Computed properties of Y2NiZn (Amm2)

The starting structure is a calculated one from the Alexandria database (agm003183745).

Method
We optimised the atoms and lattice with plane-wave r2SCAN in our DFT code, keeping the symmetry. For comparison we relaxed it with the hybrid HSE06 (our DFT code), PBEsol (our DFT code) and the machine-learned potential SevenNet-l3i5.

Computing times, on virtual CPUs of a shared AMD EPYC server
Method | k-points | One run
r2SCAN (our DFT code) | 9×12×12 | 94 s on 1 CPU
PBEsol (our DFT code) | 9×12×12 | 64 s on 1 CPU
MS-B86bl (VASP) | 9×12×12 | not given
r2SCAN+rVV10 (our DFT code) | 9×12×12 | 1.9 min on 2 CPUs
HISS (our DFT code) | 7×10×10 | 69 s on 6 CPUs
HSE06 (our DFT code) | 7×10×10 | 79 s on 6 CPUs
SevenNet-l3i5 | n/a | under 1 s on 1 CPU
PBEsol+DMFT (w2dynamics) | 10×8×10 | not given
One run is the wall time to compute the 4-atom cell from scratch, at fixed geometry with those k-points, plus any analysis of its bands, orbitals and charges, which differs between methods. DMFT's k-points and times are for primitive cells, which can have fewer atoms, and one run covers its bands and all the iterations of its loop.

The properties listed below are for a state with no moment on Ni. HSE06 tends to make a metal's bands too wide and its moments too large, so a GGA is often nearer to measurement. The density of states is a broadened average over interpolated bands, and can be 20% or more from the value at the Fermi level itself.

Structure
The crystal is orthorhombic (Amm2). Its primitive cell in JSON:
{"lattice_angstrom": [[4.3854, 0.0, 0.0], [0.0, 1.8804, 5.2775], [0.0, -1.8804, 5.2775]], "species": ["Ni", "Zn", "Y", "Y"], "fractional": [[0.0, 0.2971, 0.2971], [0.5, 0.4299, 0.4299], [0.0, 0.9981, 0.9981], [0.5, 0.7199, 0.7199]]}

Properties
Formation energy (eV/atom): r2SCAN gives −0.359, HSE06 gives −0.355, PBEsol gives −0.352, SevenNet-l3i5 gives −0.376
Volume per atom (Å³): r2SCAN gives 21.76, HSE06 gives 22.09, PBEsol gives 20.95, SevenNet-l3i5 gives 22.28
Bulk modulus (GPa): PBEsol gives 71, SevenNet-l3i5 gives 64
Density of states at E_F (states/eV per atom): r2SCAN gives 0.83, HSE06 gives 0.70, PBEsol gives 0.88
Shear modulus (GPa): PBEsol gives 17, SevenNet-l3i5 gives 15
Debye temperature from elasticity (K): PBEsol gives 208, SevenNet-l3i5 gives 192

It has no band gap in r2SCAN. It has none in HISS or HSE06 either. Dynamical mean-field theory (PBEsol+DMFT in w2dynamics; U = 8.5 eV and J = 0.93 eV on Ni d) describes the paramagnet at 600 K. Such results depend on U and J. The paramagnet is a Fermi liquid. It has a mass enhancement of 1.0 and no large unscreened d moment.

Stability
At 0 K, r2SCAN finds no imaginary vibration at the zone centre.